Relaxed structures: TaNbC2

The Nb and Ta atoms of TaNbC2 were arranged in different patterns on the sites that they share. All patterns used one cell of 12 atoms with 6 of these sites, and the atoms and the lattice relaxed.

TaNbC2 (P3m1), relaxed in PBEsol (VASP):
{"group": "P3m1", "cell": {"a": 3.145, "c": 15.394}, "sites": [["C", "1a", 0, 0, 0.4176], ["C", "1a", 0, 0, 0.9166], ["C", "1b", "1/3", "2/3", 0.2499], ["C", "1b", "1/3", "2/3", 0.751], ["C", "1c", "2/3", "1/3", 0.0824], ["C", "1c", "2/3", "1/3", 0.5824], ["Nb", "1a", 0, 0, 0.1669], ["Nb", "1a", 0, 0, 0.667], ["Nb", "1c", "2/3", "1/3", 0.3327], ["Ta", "1b", "1/3", "2/3", 0.0004], ["Ta", "1b", "1/3", "2/3", 0.5002], ["Ta", "1c", "2/3", "1/3", 0.8327]]}

TaNbC2 (P-3m1), relaxed in PBEsol (VASP):
{"group": "P-3m1", "cell": {"a": 3.145, "c": 15.39}, "sites": [["C", "2c", 0, 0, 0.251], ["C", "2d", "1/3", "2/3", 0.0833], ["C", "2d", "1/3", "2/3", 0.5833], ["Nb", "1a", 0, 0, 0], ["Nb", "2d", "1/3", "2/3", 0.8333], ["Ta", "1b", 0, 0, 0.5], ["Ta", "2d", "1/3", "2/3", 0.3332]]}
